Relaxed structures: Sc3InAl3N7

One point defect at a time was put into Sc3InAl3N7: N vacancy (site 1 of 7); Al vacancy (site 3 of 3); O interstitial. The perfect cell has 42 atoms. Its lattice was held, and the atoms relaxed.

Sc3InAl3N7 (Cm), relaxed in r2SCAN:
{"group": "Cm", "cell": {"a": 9.61, "b": 4.415, "c": 6.86, "beta": 97.68}, "sites": [["Al", "2a", 0.0008, 0, 0.0073], ["Al", "2a", 0.2153, 0.5, 0.1428], ["Al", "2a", 0.428, 0, 0.2794], ["In", "2a", 0.0728, 0.5, 0.7183], ["N", "2a", 0.0088, 0.5, 0.0243], ["N", "2a", 0.0684, 0, 0.7313], ["N", "2a", 0.1358, 0.5, 0.407], ["N", "2a", 0.2143, 0, 0.1416], ["N", "2a", 0.2983, 0.5, 0.8776], ["N", "2a", 0.353, 0, 0.553], ["N", "2a", 0.4212, 0.5, 0.2694], ["Sc", "2a", 0.1387, 0, 0.4167], ["Sc", "2a", 0.2897, 0, 0.868], ["Sc", "2a", 0.3549, 0.5, 0.5635]]}

Sc3InAl3N7 (Cm), relaxed in PBEsol:
{"group": "Cm", "cell": {"a": 9.589, "b": 4.397, "c": 6.844, "beta": 97.74}, "sites": [["Al", "2a", 0.002, 0, 0.0073], ["Al", "2a", 0.2156, 0.5, 0.1426], ["Al", "2a", 0.427, 0, 0.2798], ["In", "2a", 0.0728, 0.5, 0.7175], ["N", "2a", 0.0089, 0.5, 0.0239], ["N", "2a", 0.0688, 0, 0.7302], ["N", "2a", 0.1359, 0.5, 0.407], ["N", "2a", 0.2145, 0, 0.1415], ["N", "2a", 0.2992, 0.5, 0.8766], ["N", "2a", 0.3515, 0, 0.554], ["N", "2a", 0.4214, 0.5, 0.2707], ["Sc", "2a", 0.138, 0, 0.4177], ["Sc", "2a", 0.2902, 0, 0.8671], ["Sc", "2a", 0.3542, 0.5, 0.564]]}

Sc3InAl3N7 (Cm), relaxed in r2SCAN+D3(BJ):
{"group": "Cm", "cell": {"a": 9.575, "b": 4.396, "c": 6.836, "beta": 97.68}, "sites": [["Al", "2a", 0.0012, 0, 0.0074], ["Al", "2a", 0.2153, 0.5, 0.1428], ["Al", "2a", 0.4276, 0, 0.2793], ["In", "2a", 0.073, 0.5, 0.7182], ["N", "2a", 0.0089, 0.5, 0.0243], ["N", "2a", 0.0685, 0, 0.7312], ["N", "2a", 0.1357, 0.5, 0.4069], ["N", "2a", 0.2143, 0, 0.1416], ["N", "2a", 0.2986, 0.5, 0.8775], ["N", "2a", 0.3529, 0, 0.553], ["N", "2a", 0.4211, 0.5, 0.2694], ["Sc", "2a", 0.1383, 0, 0.4171], ["Sc", "2a", 0.29, 0, 0.8677], ["Sc", "2a", 0.3547, 0.5, 0.5636]]}

A neutral N vacancy (site 1 of 7) in Sc3InAl3N7 (Cm), 42-atom cell, relaxed in r2SCAN:
41
Lattice="3.8663 -2.2074 6.8115 -0.9388 4.4149 6.7957 -4.8051 -6.6223 -0.0158" pbc="T T T"
Al -2.878 -4.43 0.931
N -1.03 -0.011 1.83
Al -0.978 -2.096 1.895
N -3.9 -4.411 2.751
Sc 0.924 0.007 2.867
N -1.962 -6.625 3.748
N -1.932 -2.188 3.746
Sc -1.924 -4.418 3.837
Sc -1.851 0.003 3.926
In 0.024 -2.211 4.893
In 0.018 2.209 4.916
N -0.047 -4.397 5.004
N -0.015 -0.013 5.001
Sc -2.846 -2.198 5.842
Sc -2.789 -6.599 5.877
N -2.783 -4.415 5.987
N 2.063 -2.21 5.956
N -2.747 -0.01 6.02
Al -0.91 -8.706 6.813
N -0.863 -6.634 6.946
Al -0.937 -4.409 6.85
Al -0.928 0.003 6.899
N -0.852 -2.237 7.044
N -0.87 2.121 6.99
Al 1.078 -2.192 7.644
N -3.857 -2.226 7.738
N 1.005 -4.362 7.797
Al -3.825 -4.346 7.752
N 1.002 -0.121 7.802
N -1.953 -4.368 8.623
Al -2.076 -2.191 8.627
N -1.943 -0.121 8.65
Al 2.879 -0.049 8.716
Sc -0.015 -4.487 9.629
Sc -0.009 0.072 9.641
N -0.03 2.206 9.568
Sc -2.861 -4.411 10.641
N 1.937 -0.02 10.563
In -0.8 -2.194 11.417
N -0.974 -4.419 11.778
Sc 1.04 -0.026 12.7

A neutral N vacancy (site 1 of 7) in Sc3InAl3N7 (Cm), 42-atom cell, relaxed in PBEsol:
41
Lattice="3.854 -2.1984 6.7919 -0.9407 4.3967 6.7788 -4.7947 -6.5951 -0.013" pbc="T T T"
Al -2.872 -4.421 0.926
N -1.036 0 1.841
Al -0.988 -2.13 1.899
N -3.894 -4.393 2.747
Sc 0.918 0.002 2.853
N -1.974 -6.595 3.745
N -1.948 -2.179 3.75
Sc -1.931 -4.401 3.833
Sc -1.845 0.002 3.92
In 0.019 -2.203 4.88
In 0.019 2.197 4.894
N -0.044 -4.381 4.981
N -0.013 -0.012 4.984
Sc -2.839 -2.192 5.829
Sc -2.774 -6.579 5.856
N 2.057 -2.198 5.937
N -2.769 -4.396 5.966
N -2.739 -0.005 5.993
Al -0.907 -8.72 6.799
Al -0.924 -4.424 6.831
N -0.862 -6.593 6.921
Al -0.919 -0.014 6.875
N -0.854 -2.193 7.033
N -0.873 2.16 6.963
Al 1.068 -2.193 7.633
Al -3.812 -4.366 7.733
N -3.849 -2.201 7.72
N 0.991 -4.333 7.775
N 0.995 -0.077 7.779
N -1.95 -4.344 8.611
Al -2.075 -2.194 8.617
N -1.946 -0.073 8.634
Al 2.863 -0.052 8.694
N -0.035 2.196 9.547
Sc -0.028 -4.474 9.611
Sc -0.02 0.077 9.625
N 1.909 -0.019 10.544
Sc 1.927 2.202 10.631
In -0.803 -2.189 11.379
N -0.972 -4.4 11.737
Sc 1.035 -0.022 12.66

A neutral N vacancy (site 1 of 7) in Sc3InAl3N7 (Cm), 42-atom cell, relaxed in r2SCAN+D3(BJ):
41
Lattice="3.852 -2.1978 6.787 -0.9354 4.3956 6.7713 -4.7874 -6.5934 -0.0157" pbc="T T T"
Al -2.869 -4.42 0.929
N -1.029 -0.003 1.824
Al -0.978 -2.112 1.891
N -3.887 -4.391 2.739
Sc 0.917 0.004 2.855
N -1.952 -6.595 3.731
N -1.927 -2.179 3.735
Sc -1.92 -4.398 3.825
Sc -1.847 0.003 3.908
In 0.025 -2.202 4.877
In 0.021 2.197 4.894
N -0.046 -4.379 4.985
N -0.014 -0.012 4.983
Sc -2.832 -2.19 5.824
Sc -2.774 -6.574 5.852
N 2.053 -2.198 5.935
N -2.768 -4.395 5.964
N -2.736 -0.007 5.995
Al -0.906 -8.699 6.792
Al -0.928 -4.41 6.826
N -0.857 -6.596 6.917
Al -0.921 -0.008 6.871
N -0.849 -2.204 7.022
N -0.867 2.141 6.96
Al 1.071 -2.189 7.622
Al -3.807 -4.349 7.725
N -3.84 -2.207 7.711
N 0.996 -4.332 7.768
N 0.998 -0.095 7.772
N -1.945 -4.343 8.591
Al -2.067 -2.189 8.6
N -1.939 -0.094 8.617
Al 2.868 -0.052 8.683
N -0.031 2.194 9.534
Sc -0.018 -4.462 9.598
Sc -0.011 0.067 9.61
N 1.928 -0.019 10.525
Sc 1.935 2.2 10.618
In -0.797 -2.187 11.384
N -0.969 -4.4 11.734
Sc 1.038 -0.024 12.652

A neutral Al vacancy (site 3 of 3) in Sc3InAl3N7 (Cm), 42-atom cell, spin-polarized, relaxed in r2SCAN:
41
Lattice="3.8663 -2.2074 6.8115 -0.9388 4.4149 6.7957 -4.8051 -6.6223 -0.0158" pbc="T T T"
Al -0.059 -0.02 0.088
Al -2.87 -4.434 0.973
Al -0.966 -2.127 1.897
N -0.894 -0.016 1.898
N -3.887 -4.435 2.779
Sc -3.826 -6.628 2.866
N -1.926 -2.203 3.739
N -1.92 -6.604 3.765
Sc -1.917 -4.398 3.835
Sc -1.962 -0.003 3.782
In 0.073 -2.199 4.939
In 0.011 2.19 4.886
N -0.04 -4.385 5.014
N -0.03 -0.013 5.007
Sc -2.896 -2.2 5.839
N 2.175 -2.217 5.786
N -2.754 -4.39 5.929
N -2.751 -0.016 5.937
Sc 1.964 -0.041 5.964
Al -0.925 -4.275 6.857
N -1.023 -2.187 6.927
Al -0.924 -0.083 6.86
N -0.897 -6.748 6.974
N -0.896 2.294 6.963
N 0.973 -4.644 7.745
Al -3.807 -4.4 7.743
N -3.802 -2.207 7.759
N 0.983 0.224 7.76
N -1.922 -4.341 8.595
N -1.932 -0.04 8.621
Al -1.867 -2.189 8.708
Al 2.883 -0.131 8.702
Sc 0.025 -4.392 9.549
Sc 0.019 -0.017 9.573
N -0.018 2.22 9.589
N -0.107 -2.2 9.704
N 1.948 -0.024 10.523
Sc -2.843 -4.435 10.554
N -0.968 -4.425 11.742
In -0.94 -2.191 11.745
Sc 1.022 0.031 12.739

A neutral Al vacancy (site 3 of 3) in Sc3InAl3N7 (Cm), 42-atom cell, spin-polarized, relaxed in PBEsol (doubtful):
41
Lattice="3.854 -2.1984 6.7919 -0.9407 4.3967 6.7788 -4.7947 -6.5951 -0.013" pbc="T T T"
Al -0.048 -0.017 0.091
Al -2.863 -4.421 0.972
Al -0.983 -2.132 1.892
N -0.899 -0.016 1.901
N -3.878 -4.415 2.773
Sc -3.832 -6.598 2.866
N -1.941 -2.197 3.74
N -1.936 -6.58 3.762
Sc -1.919 -4.383 3.834
Sc -1.965 -0.001 3.757
In 0.069 -2.189 4.936
In 0.009 2.183 4.869
N -0.035 -4.37 4.987
N -0.028 -0.01 4.984
Sc -2.88 -2.187 5.826
N 2.172 -2.207 5.77
N -2.743 -4.374 5.913
N -2.733 -0.012 5.926
Sc 1.962 -0.044 5.938
Al -0.909 -4.26 6.842
Al -0.914 -0.084 6.842
N -1.028 -2.189 6.905
N -0.896 2.279 6.944
N -0.899 -6.709 6.954
N 0.971 -4.623 7.725
Al -3.804 -4.375 7.725
N -3.806 -2.198 7.74
N 0.979 0.224 7.738
N -1.923 -4.336 8.585
N -1.933 -0.034 8.613
Al -1.866 -2.18 8.684
Al 2.857 -0.107 8.674
Sc 0.016 -4.371 9.534
Sc 0.008 -0.023 9.555
N -0.025 2.211 9.564
N -0.097 -2.194 9.675
Sc -2.85 -4.415 10.538
N 1.919 -0.02 10.505
N -0.972 -4.407 11.704
In -0.937 -2.184 11.702
Sc 1.019 0.03 12.698

A neutral Al vacancy (site 3 of 3) in Sc3InAl3N7 (Cm), 42-atom cell, spin-polarized, relaxed in r2SCAN+D3(BJ):
41
Lattice="3.852 -2.1978 6.787 -0.9354 4.3956 6.7713 -4.7874 -6.5934 -0.0157" pbc="T T T"
Al -0.053 -0.019 0.086
Al -2.858 -4.416 0.97
Al -0.97 -2.125 1.889
N -0.895 -0.014 1.885
N -3.874 -4.414 2.767
Sc -3.819 -6.599 2.857
N -1.914 -6.577 3.749
N -1.92 -2.193 3.729
Sc -1.911 -4.379 3.822
Sc -1.955 -0.002 3.766
In 0.073 -2.19 4.928
In 0.014 2.182 4.866
N -0.037 -4.369 4.991
N -0.029 -0.012 4.984
Sc -2.879 -2.191 5.816
N 2.167 -2.206 5.771
N -2.741 -4.373 5.909
N -2.738 -0.016 5.916
Sc 1.956 -0.044 5.939
Al -0.918 -4.286 6.834
Al -0.917 -0.061 6.837
N -0.892 -6.698 6.947
N -1.012 -2.18 6.91
N -0.891 2.27 6.936
N 0.972 -4.618 7.718
Al -3.793 -4.379 7.717
N -3.789 -2.197 7.73
N 0.978 0.218 7.732
N -1.918 -4.335 8.566
N -1.928 -0.032 8.591
Al -1.865 -2.18 8.676
Al 2.866 -0.116 8.669
Sc 0.023 -4.372 9.518
Sc 0.014 -0.017 9.544
N -0.02 2.21 9.555
N -0.107 -2.192 9.66
Sc -2.834 -4.415 10.52
N 1.937 -0.022 10.49
N -0.96 -4.405 11.704
In -0.933 -2.183 11.698
Sc 1.021 0.033 12.689

A neutral O interstitial in Sc3InAl3N7 (Cm), 42-atom cell, relaxed in r2SCAN:
43
Lattice="3.8663 -2.2074 6.8115 -0.9388 4.4149 6.7957 -4.8051 -6.6223 -0.0158" pbc="T T T"
Al -0.007 -0.092 0.089
Al -2.915 -4.468 0.999
Al -0.977 -2.24 1.942
N -1.033 0.03 1.864
N -3.825 -4.488 2.796
Sc 0.955 -0.008 2.887
N -1.928 -6.626 3.802
N -1.95 -2.203 3.771
Sc -1.955 -4.407 3.855
Sc -1.948 0.009 3.897
In -0.013 -2.19 4.918
In -0.007 2.21 4.867
N -0.051 -4.393 5.014
N -0.045 0.007 5.011
N -2.823 -4.384 5.888
Sc -2.869 -2.198 5.93
N 2.011 -2.191 6.047
N -2.805 0.001 6.014
Sc 1.934 0.056 5.966
Al -0.932 -4.449 6.772
Al -0.95 -0.036 6.878
N -0.914 -6.488 7.002
N -0.886 -2.069 6.971
N -0.912 2.25 7.007
N -3.918 -2.133 7.744
N 0.959 -4.356 7.817
Al 0.963 -2.274 7.805
N 1.003 0.102 7.821
Al 0.916 2.24 7.755
N -2.018 -4.021 8.323
Al -1.865 -2.097 8.739
Al 2.911 -0.217 8.69
N -1.949 0.012 8.656
O -1.88 -5.112 9.27
N -0.025 -2.186 9.604
N -0.007 2.22 9.608
Sc 0 -4.398 9.669
Sc 0.027 0.023 9.691
N 1.836 -0.09 10.759
Sc 1.874 2.239 10.848
In -0.931 -2.203 11.722
N -1.002 -4.402 11.839
Sc 1.009 -0.031 12.751

A neutral O interstitial in Sc3InAl3N7 (Cm), 42-atom cell, relaxed in PBEsol:
43
Lattice="3.854 -2.1984 6.7919 -0.9407 4.3967 6.7788 -4.7947 -6.5951 -0.013" pbc="T T T"
Al 0.003 -0.058 0.082
Al -2.902 -4.419 0.998
Al -0.985 -2.205 1.936
N -1.03 -0.004 1.869
N -3.82 -4.472 2.792
Sc 0.946 -0.004 2.892
N -1.943 -6.594 3.806
Sc -1.959 -4.382 3.847
N -1.966 -2.192 3.77
Sc -1.955 0.006 3.894
In -0.014 -2.178 4.895
In -0.009 2.205 4.851
N -0.048 -4.373 4.989
N -0.043 0.006 4.993
Sc -2.86 -6.533 5.933
N -2.811 -4.365 5.881
Sc -2.858 -2.182 5.908
N 2.009 -2.185 6.025
N -2.792 0.001 5.994
Al -0.919 -4.401 6.757
N -0.894 -2.091 6.947
Al -0.938 -0.018 6.863
N -0.917 -6.494 6.984
N -0.91 2.225 6.981
N -3.896 -2.144 7.734
Al 0.915 2.268 7.729
N 0.95 -4.368 7.792
Al 0.952 -2.236 7.782
N 0.994 0.053 7.798
N -2.002 -4.018 8.325
N -1.951 0.009 8.643
Al -1.89 -2.082 8.72
Al 2.883 -0.24 8.672
O -1.895 -5.108 9.256
Sc -0.022 -4.375 9.645
N -0.029 -2.175 9.58
N -0.003 2.211 9.578
Sc 0.011 0.023 9.672
N 1.818 -0.093 10.727
Sc 1.858 2.235 10.82
In -0.934 -2.188 11.686
N -1.001 -4.38 11.801
Sc 1.009 -0.024 12.712

A neutral O interstitial in Sc3InAl3N7 (Cm), 42-atom cell, relaxed in r2SCAN+D3(BJ):
43
Lattice="3.852 -2.1978 6.787 -0.9354 4.3956 6.7713 -4.7874 -6.5934 -0.0157" pbc="T T T"
Al -0.004 -0.078 0.086
Al -2.902 -4.437 0.997
Al -0.977 -2.219 1.933
N -1.03 0.017 1.858
N -3.813 -4.469 2.786
Sc 0.949 -0.007 2.882
N -1.923 -6.595 3.791
Sc -1.949 -4.386 3.841
N -1.946 -2.193 3.759
Sc -1.943 0.006 3.885
In -0.01 -2.18 4.898
In -0.006 2.202 4.85
N -0.049 -4.373 4.994
N -0.043 0.006 4.992
N -2.81 -4.366 5.872
Sc -2.853 -2.186 5.906
Sc 1.931 0.057 5.943
N 2.005 -2.183 6.025
N -2.792 0.001 5.992
Al -0.924 -4.419 6.751
N -0.884 -2.07 6.944
Al -0.942 -0.029 6.855
N -0.911 -6.473 6.977
N -0.906 2.234 6.979
N -3.898 -2.132 7.719
Al 0.915 2.245 7.726
N 0.953 -4.349 7.788
Al 0.956 -2.25 7.777
N 0.997 0.081 7.792
N -2.006 -4.005 8.3
N -1.944 0.011 8.625
Al -1.867 -2.084 8.707
Al 2.893 -0.225 8.661
O -1.88 -5.099 9.237
Sc -0.008 -4.378 9.635
N -0.027 -2.176 9.569
N -0.006 2.21 9.57
Sc 0.022 0.023 9.658
N 1.83 -0.091 10.718
Sc 1.866 2.23 10.806
In -0.926 -2.191 11.679
N -0.997 -4.381 11.794
Sc 1.01 -0.028 12.704
